Y2TaNbO8 (Immm)

Y2TaNbO8 was modelled from ScTaO4 (Cmmm; itself made from TiO2 by substitution) by replacing Sc by Y, then replacing 50% of the Ta by Nb in an ordered pattern.

The geometry is from PBE (GPAW, 800 eV cutoff) under symmetry constraints. Single-point runs followed with the hybrid HSE06 (VASP). Values from the machine-learned potential MACE-MPA-0 follow a separate relaxation.

Computing times, on virtual CPUs of a shared server
Method | k-points | One run
PBE (GPAW) | 5×5×5 | 2.5 min on 4 CPUs
r2SCAN (VASP) | 5×5×5 | not given
HSE06 (VASP) | 3×3×3 | not given
MACE-MPA-0 | n/a | under 1 s on 1 CPU
One run is the wall time to compute the 12-atom cell from scratch, at fixed geometry with those k-points, plus any analysis of its bands, orbitals and charges, which differs between methods.

A machine-learned potential finds that this structure, once disturbed, distorts and gains at least 27 meV per atom. The HSE06 k-mesh misses a band edge, which was reached by a step of 0.17 eV along the PBE bands.

{"space_group": "Immm (No. 71)", "abc_angstrom": [6.476, 6.942, 7.177], "angles": [90, 90, 90], "sites": [["O", "8m", 0.2491, 0, 0.3222], ["O", "4g", 0, 0.2199, 0], ["O", "4h", 0.5, 0.2168, 0], ["Y", "4e", 0.2503, 0, 0], ["Nb", "2d", 0, 0.5, 0], ["Ta", "2c", 0, 0, 0.5]]}

Y has 6 O at 2.21 to 2.31 Å; Ta has 6 O at 1.97 to 2.06 Å; Nb has 6 O at 1.94 to 2.07 Å.

At 0 K, MACE-MPA-0 finds it unstable, with imaginary vibration at the zone centre (down to 172i cm⁻¹).

Band gap (eV): PBE gives 2.34, HSE06 gives 3.76
Formation energy (eV/atom): PBE gives −3.091, MACE-MPA-0 gives −3.230
Volume per atom (Å³): PBE gives 13.44, MACE-MPA-0 gives 13.67
Bulk modulus (GPa): MACE-MPA-0 gives 166
Harmonic-mean electron mass (m_e): PBE gives 1.057
Harmonic-mean hole mass (m_e): PBE gives 2.39

In PBE the gap is indirect; the valence edge is mainly O p; the conduction edge is mainly Nb d.